Computed properties of Bi2Sb2Se3Te3 (Imm2)

The starting structure is that of Sb2Te3 (Immm), with half of the Te replaced by Se and half of the Sb replaced by Bi in one ordered arrangement.

r2SCAN: meta-GGA DFT (VASP), gave the structure
PBEsol: plane-wave DFT (VASP), relaxed for itself
PET-OMat-S: machine-learned potential, relaxed for itself

Computing times, on virtual CPUs of a shared AMD EPYC server
Method | k-points | One run
r2SCAN (VASP) | 7×7×7 | not given
r2SCAN (GPAW) | 7×7×7 | 28 min on 8 CPUs
PBEsol (VASP) | 7×7×7 | not given
OFR2 (VASP) | 7×7×7 | not given
PET-OMat-S | n/a | under 1 s on 1 CPU
One run is the wall time to compute the 10-atom cell from scratch, at fixed geometry with those k-points, plus any analysis of its bands, orbitals and charges, which differs between methods.

A machine-learned potential finds that this structure, once disturbed, distorts and gains at least 113 meV per atom. The density of states is a broadened average over interpolated bands, and can be 20% or more from the value at the Fermi level itself.

Formation energy (eV/atom): r2SCAN gives −0.010, PBEsol gives −0.058, PET-OMat-S gives −0.042
Volume per atom (Å³): r2SCAN gives 30.27, PBEsol gives 28.60, PET-OMat-S gives 30.98
Density of states at E_F (states/eV per atom): r2SCAN gives 0.56, PBEsol gives 0.62

It has no band gap in r2SCAN.

A sample of this composition has been made, with a cell that fits R-3m (Fan et al., 2016).

At 0 K, PET-OMat-S finds it unstable, with imaginary vibration at the zone centre (down to 39i cm⁻¹).

The crystal is orthorhombic (Imm2). Its primitive cell in JSON:
{"lattice_angstrom": [[-4.1897, 0.0, 0.0], [0.0, 6.2594, 0.0], [2.0949, -3.1297, -11.5438]], "species": ["Se", "Se", "Se", "Sb", "Sb", "Te", "Te", "Te", "Bi", "Bi"], "fractional": [[0.8896, 0.8896, 0.7792], [0.3209, 0.3209, 0.6418], [0.5011, 0.5011, 0.0023], [0.0902, 0.5902, 0.1805], [0.902, 0.402, 0.804], [0.1034, 0.1034, 0.2067], [0.6875, 0.6875, 0.375], [0.4989, 0.9989, 0.9977], [0.307, 0.807, 0.614], [0.6994, 0.1994, 0.3988]]}